Relaxed structures: CsKPtCl3Br3

Films of CsKPtCl3Br3 with (11-20) faces were cut to different thicknesses. Each has the bulk's composition, and bare surfaces. Indices refer to the conventional cell of the ordered crystal (R3m). The in-plane lattice was held at the bulk's, and all atoms relaxed.

The (11-20) surface of CsKPtCl3Br3 (R3m), 3.7 Å film, relaxed in PBE:
9
Lattice="10.6207 0 0 -0.0726 7.5352 0 0 0 16.511" pbc="T T F"
Br 5.477 5.469 6.496
Cl 5.24 2.033 6.575
Cs 2.988 0.004 8.256
K 7.208 0.297 8.256
Cl 7.709 3.516 8.256
Pt 5.35 3.709 8.256
Br 2.848 3.842 8.256
Cl 5.24 2.033 9.936
Br 5.477 5.469 10.015

The (11-20) surface of CsKPtCl3Br3 (R3m), 7.5 Å film, relaxed in PBE:
18
Lattice="10.6207 0 0 -0.0726 7.5352 0 0 0 20.2533" pbc="T T F"
Br 5.655 5.471 6.719
Cl 5.474 2.007 6.819
Cs 2.816 0.03 8.093
Br 2.857 3.824 8.127
Pt 5.337 3.71 8.444
Cl 7.672 3.563 8.704
K 7.469 0.235 8.786
Br 10.557 1.701 10.034
Cl 5.049 2.064 10.143
Cl 10.323 5.832 10.111
Br 5.211 5.468 10.219
K 2.122 4.002 11.467
Cl 2.326 7.331 11.549
Pt -0.009 7.478 11.809
Br 8.203 0.056 12.127
Cs 8.09 3.798 12.161
Cl 0.128 5.775 13.435
Br 0.381 1.704 13.534

The (11-20) surface of CsKPtCl3Br3 (R3m), 11.2 Å film, relaxed in PBE:
27
Lattice="10.6207 0 0 -0.0726 7.5352 0 0 0 23.9956" pbc="T T F"
Br 5.504 5.459 6.573
Cl 5.358 1.99 6.724
Br 2.825 3.798 8.213
Cs 2.791 0.002 8.282
Pt 5.318 3.716 8.331
Cl 7.678 3.599 8.453
K 7.409 0.284 8.561
Cl 5.156 2.081 10.061
Br 5.271 5.509 10.071
Br 0.06 1.7 10.225
Cl 0.031 5.806 10.326
Cs 7.994 3.747 11.998
K 2.585 3.879 11.998
Pt 0.005 7.479 11.998
Cl 2.365 7.483 11.998
Br 8.13 7.48 11.998
Cl 0.031 5.806 13.67
Br 0.06 1.7 13.771
Cl 5.156 2.081 13.934
Br 5.271 5.509 13.925
K 7.409 0.284 15.434
Cl 7.678 3.599 15.543
Cs 2.791 0.002 15.713
Pt 5.318 3.716 15.665
Br 2.825 3.798 15.782
Cl 5.358 1.99 17.271
Br 5.504 5.459 17.423

The (11-20) surface of CsKPtCl3Br3 (R3m), 15.0 Å film, relaxed in PBE:
36
Lattice="10.6207 0 0 -0.0726 7.5352 0 0 0 27.7378" pbc="T T F"
Br 5.554 5.469 6.621
Cl 5.403 2.004 6.762
Cs 2.798 0.013 8.195
Br 2.826 3.809 8.179
Pt 5.317 3.725 8.373
K 7.428 0.281 8.64
Cl 7.667 3.608 8.559
Br 10.602 1.673 10.085
Cl 5.104 2.089 10.096
Br 5.228 5.511 10.119
Cl 10.56 5.783 10.214
K 2.43 3.945 11.743
Cl 2.357 7.457 11.798
Pt -0.005 7.471 11.873
Br 8.126 7.482 12.006
Cs 7.97 3.732 12.105
Cl 0.08 5.803 13.547
Br 0.14 1.728 13.603
Br 5.414 5.496 14.134
Cl 5.427 2.035 14.191
Cs 2.624 7.5 15.633
Br 2.852 3.714 15.732
Pt 5.342 3.704 15.865
Cl 7.704 3.69 15.94
K 7.777 0.177 15.995
Cl 5.286 2.016 17.524
Br 10.575 1.743 17.619
Cl 10.378 5.857 17.642
Br 5.256 5.441 17.653
K 2.081 4.048 19.097
Cl 2.32 7.376 19.179
Pt -0.03 7.493 19.365
Cs 8.072 3.78 19.543
Br 8.172 0.042 19.559
Cl 0.056 5.772 20.976
Br 0.279 1.702 21.117
